Relaxed structures: Gd3Sn7

In Gd3Sn7, every Sn atom was replaced by Si, Cd or Pb. Each began in the structure of Gd3Sn7, and the atoms and the lattice relaxed within its symmetry.

Gd3Sn7 (Cmmm), spin-polarized, relaxed in PBEsol:
{"group": "Cmmm", "cell": {"a": 4.368, "b": 26.279, "c": 4.416}, "sites": [["Gd", "2a", 0, 0, 0], ["Gd", "4j", 0, 0.3114, 0.5], ["Sn", "2c", 0, 0.5, 0.5], ["Sn", "4i", 0, 0.2118, 0], ["Sn", "4i", 0, 0.4034, 0], ["Sn", "4j", 0, 0.0965, 0.5]]}

Gd3Sn7 (Cmmm), spin-polarized, relaxed in r2SCAN:
{"group": "Cmmm", "cell": {"a": 4.398, "b": 26.984, "c": 4.449}, "sites": [["Gd", "2a", 0, 0, 0], ["Gd", "4j", 0, 0.313, 0.5], ["Sn", "2c", 0, 0.5, 0.5], ["Sn", "4i", 0, 0.2134, 0], ["Sn", "4i", 0, 0.4043, 0], ["Sn", "4j", 0, 0.0952, 0.5]]}

Gd3Sn7 (Cmmm), spin-polarized, relaxed in HSE06:
{"group": "Cmmm", "cell": {"a": 4.393, "b": 26.827, "c": 4.456}, "sites": [["Gd", "2a", 0, 0, 0], ["Gd", "4j", 0, 0.3124, 0.5], ["Sn", "2c", 0, 0.5, 0.5], ["Sn", "4i", 0, 0.2129, 0], ["Sn", "4i", 0, 0.4041, 0], ["Sn", "4j", 0, 0.0956, 0.5]]}

Gd3Sn7 (Cmmm), spin-polarized, relaxed in HSEsol:
{"group": "Cmmm", "cell": {"a": 4.348, "b": 26.519, "c": 4.401}, "sites": [["Gd", "2a", 0, 0, 0], ["Gd", "4j", 0, 0.3125, 0.5], ["Sn", "2c", 0, 0.5, 0.5], ["Sn", "4i", 0, 0.2128, 0], ["Sn", "4i", 0, 0.404, 0], ["Sn", "4j", 0, 0.0958, 0.5]]}

Gd3Si7 (Cmmm), spin-polarized, unstable to distortion according to a learned potential, relaxed in r2SCAN:
{"group": "Cmmm", "cell": {"a": 3.849, "b": 25.716, "c": 3.909}, "sites": [["Gd", "2a", 0, 0, 0], ["Gd", "4j", 0, 0.32, 0.5], ["Si", "2c", 0, 0.5, 0.5], ["Si", "4i", 0, 0.2235, 0], ["Si", "4i", 0, 0.4105, 0], ["Si", "4j", 0, 0.0884, 0.5]]}

Gd3Si7 (Cmmm), spin-polarized, unstable to distortion according to a learned potential, relaxed in HSE06:
{"group": "Cmmm", "cell": {"a": 3.841, "b": 25.583, "c": 3.913}, "sites": [["Gd", "2a", 0, 0, 0], ["Gd", "4j", 0, 0.3196, 0.5], ["Si", "2c", 0, 0.5, 0.5], ["Si", "4i", 0, 0.223, 0], ["Si", "4i", 0, 0.4101, 0], ["Si", "4j", 0, 0.0886, 0.5]]}

Gd3Si7 (Cmmm), spin-polarized, unstable to distortion according to a learned potential, relaxed in HSEsol:
{"group": "Cmmm", "cell": {"a": 3.819, "b": 25.283, "c": 3.88}, "sites": [["Gd", "2a", 0, 0, 0], ["Gd", "4j", 0, 0.3192, 0.5], ["Si", "2c", 0, 0.5, 0.5], ["Si", "4i", 0, 0.2227, 0], ["Si", "4i", 0, 0.4098, 0], ["Si", "4j", 0, 0.0891, 0.5]]}

Gd3Cd7 (Cmmm), spin-polarized, relaxed in r2SCAN:
{"group": "Cmmm", "cell": {"a": 4.983, "b": 19.915, "c": 4.822}, "sites": [["Cd", "2c", 0, 0.5, 0.5], ["Cd", "4i", 0, 0.1918, 0], ["Cd", "4i", 0, 0.4077, 0], ["Cd", "4j", 0, 0.0997, 0.5], ["Gd", "2a", 0, 0, 0], ["Gd", "4j", 0, 0.3084, 0.5]]}

Gd3Cd7 (Cmmm), spin-polarized, relaxed in HSE06:
{"group": "Cmmm", "cell": {"a": 5.015, "b": 20.176, "c": 4.826}, "sites": [["Cd", "2c", 0, 0.5, 0.5], ["Cd", "4i", 0, 0.192, 0], ["Cd", "4i", 0, 0.4082, 0], ["Cd", "4j", 0, 0.1003, 0.5], ["Gd", "2a", 0, 0, 0], ["Gd", "4j", 0, 0.3089, 0.5]]}

Gd3Cd7 (Cmmm), spin-polarized, relaxed in HSEsol:
{"group": "Cmmm", "cell": {"a": 4.948, "b": 19.801, "c": 4.758}, "sites": [["Cd", "2c", 0, 0.5, 0.5], ["Cd", "4i", 0, 0.1918, 0], ["Cd", "4i", 0, 0.4083, 0], ["Cd", "4j", 0, 0.1005, 0.5], ["Gd", "2a", 0, 0, 0], ["Gd", "4j", 0, 0.3092, 0.5]]}

Gd3Pb7 (Cmmm), spin-polarized, relaxed in r2SCAN:
{"group": "Cmmm", "cell": {"a": 4.553, "b": 27.37, "c": 4.629}, "sites": [["Gd", "2a", 0, 0, 0], ["Gd", "4j", 0, 0.3095, 0.5], ["Pb", "2c", 0, 0.5, 0.5], ["Pb", "4i", 0, 0.2102, 0], ["Pb", "4i", 0, 0.4029, 0], ["Pb", "4j", 0, 0.0967, 0.5]]}

Gd3Pb7 (Cmmm), spin-polarized, relaxed in HSE06:
{"group": "Cmmm", "cell": {"a": 4.545, "b": 27.279, "c": 4.641}, "sites": [["Gd", "2a", 0, 0, 0], ["Gd", "4j", 0, 0.3092, 0.5], ["Pb", "2c", 0, 0.5, 0.5], ["Pb", "4i", 0, 0.2098, 0], ["Pb", "4i", 0, 0.4029, 0], ["Pb", "4j", 0, 0.0968, 0.5]]}

Gd3Pb7 (Cmmm), spin-polarized, relaxed in HSEsol:
{"group": "Cmmm", "cell": {"a": 4.496, "b": 26.927, "c": 4.576}, "sites": [["Gd", "2a", 0, 0, 0], ["Gd", "4j", 0, 0.3095, 0.5], ["Pb", "2c", 0, 0.5, 0.5], ["Pb", "4i", 0, 0.2099, 0], ["Pb", "4i", 0, 0.4028, 0], ["Pb", "4j", 0, 0.0969, 0.5]]}

Gd3Pb7 (Cmmm), held on the lattice of Gd3Sn7, spin-polarized, relaxed in PBEsol:
{"group": "Cmmm", "cell": {"a": 4.368, "b": 26.282, "c": 4.416}, "sites": [["Gd", "2a", 0, 0, 0], ["Gd", "4j", 0, 0.3089, 0.5], ["Pb", "2c", 0, 0.5, 0.5], ["Pb", "4i", 0, 0.209, 0], ["Pb", "4i", 0, 0.4019, 0], ["Pb", "4j", 0, 0.0979, 0.5]]}

Gd3Pb7 (Cmmm), held on the lattice of Gd3Sn7, spin-polarized, relaxed in r2SCAN:
{"group": "Cmmm", "cell": {"a": 4.398, "b": 26.988, "c": 4.449}, "sites": [["Gd", "2a", 0, 0, 0], ["Gd", "4j", 0, 0.3099, 0.5], ["Pb", "2c", 0, 0.5, 0.5], ["Pb", "4i", 0, 0.21, 0], ["Pb", "4i", 0, 0.4026, 0], ["Pb", "4j", 0, 0.0972, 0.5]]}

Gd3Pb7 (Cmmm), held on the lattice of Gd3Sn7, spin-polarized, relaxed in HSE06:
{"group": "Cmmm", "cell": {"a": 4.393, "b": 26.828, "c": 4.456}, "sites": [["Gd", "2a", 0, 0, 0], ["Gd", "4j", 0, 0.3096, 0.5], ["Pb", "2c", 0, 0.5, 0.5], ["Pb", "4i", 0, 0.2097, 0], ["Pb", "4i", 0, 0.4025, 0], ["Pb", "4j", 0, 0.0973, 0.5]]}

Gd3Pb7 (Cmmm), held on the lattice of Gd3Sn7, spin-polarized, relaxed in HSEsol:
{"group": "Cmmm", "cell": {"a": 4.348, "b": 26.519, "c": 4.401}, "sites": [["Gd", "2a", 0, 0, 0], ["Gd", "4j", 0, 0.3099, 0.5], ["Pb", "2c", 0, 0.5, 0.5], ["Pb", "4i", 0, 0.2098, 0], ["Pb", "4i", 0, 0.4025, 0], ["Pb", "4j", 0, 0.0974, 0.5]]}
